Relaxed structures: C3S2

In C3S2, every S atom was replaced by O, Se or Te. Each began in the structure of C3S2, and the atoms and the lattice relaxed within its symmetry.

C3S2 (Cmce), relaxed in r2SCAN+D3(BJ) (VASP):
{"group": "Cmce", "cell": {"a": 6.166, "b": 5.153, "c": 13.033}, "sites": [["C", "4a", 0, 0, 0], ["C", "8f", 0, 0.1717, 0.0703], ["S", "8f", 0, 0.1208, 0.6563]]}

C3O2 (Cmce), relaxed in r2SCAN+D3(BJ) (VASP):
{"group": "Cmce", "cell": {"a": 5.85, "b": 4.943, "c": 9.874}, "sites": [["C", "4a", 0, 0, 0], ["C", "8f", 0, 0.1938, 0.0843], ["O", "8f", 0, 0.1253, 0.6606]]}

C3O2 (Cmce), relaxed in rev-vdW-DF2 (VASP):
{"group": "Cmce", "cell": {"a": 5.917, "b": 5.018, "c": 9.954}, "sites": [["C", "4a", 0, 0, 0], ["C", "8f", 0, 0.1917, 0.0843], ["O", "8f", 0, 0.1292, 0.6606]]}

C3Se2 (Cmce), relaxed in rev-vdW-DF2 (VASP):
{"group": "Cmce", "cell": {"a": 6.297, "b": 5.429, "c": 13.062}, "sites": [["C", "4a", 0, 0, 0], ["C", "8f", 0, 0.1694, 0.0682], ["Se", "8f", 0, 0.1061, 0.6606]]}

C3Te2 (Cmce), relaxed in rev-vdW-DF2 (VASP):
{"group": "Cmce", "cell": {"a": 6.401, "b": 5.873, "c": 13.146}, "sites": [["C", "4a", 0, 0, 0], ["C", "8f", 0, 0.1632, 0.0649], ["Te", "8f", 0, 0.0942, 0.6646]]}

C3Se2 (Cmce), held on the lattice of C3S2, relaxed in r2SCAN+D3(BJ) (VASP):
{"group": "Cmce", "cell": {"a": 6.164, "b": 5.15, "c": 13.043}, "sites": [["C", "4a", 0, 0, 0], ["C", "8f", 0, 0.177, 0.0681], ["Se", "8f", 0, 0.0892, 0.6598]]}

C3Se2 (Cmce), held on the lattice of C3S2, relaxed in rev-vdW-DF2 (VASP):
{"group": "Cmce", "cell": {"a": 6.139, "b": 5.151, "c": 12.982}, "sites": [["C", "4a", 0, 0, 0], ["C", "8f", 0, 0.1786, 0.0685], ["Se", "8f", 0, 0.085, 0.6615]]}
